Relaxed structures: CaCuP

In CaCuP, every P atom was replaced by N or Sb. Each began in the structure of CaCuP, and the atoms and the lattice relaxed within its symmetry.

CaCuN (P63/mmc), unstable to distortion according to a learned potential, relaxed in PBEsol (our DFT code):
{"group": "P6_3/mmc", "cell": {"a": 3.54, "c": 7.197}, "sites": [["Ca", "2a", 0, 0, 0], ["Cu", "2d", "1/3", "2/3", 0.75], ["N", "2c", "1/3", "2/3", 0.25]]}

CaCuN (P63/mmc), unstable to distortion according to a learned potential, relaxed in LDA (SIESTA):
{"group": "P6_3/mmc", "cell": {"a": 3.505, "c": 7.1}, "sites": [["Ca", "2a", 0, 0, 0], ["Cu", "2d", "1/3", "2/3", 0.75], ["N", "2c", "1/3", "2/3", 0.25]]}

CaCuSb (P63/mmc), relaxed in LDA (SIESTA):
{"group": "P6_3/mmc", "cell": {"a": 4.381, "c": 7.868}, "sites": [["Ca", "2a", 0, 0, 0], ["Cu", "2d", "1/3", "2/3", 0.75], ["Sb", "2c", "1/3", "2/3", 0.25]]}
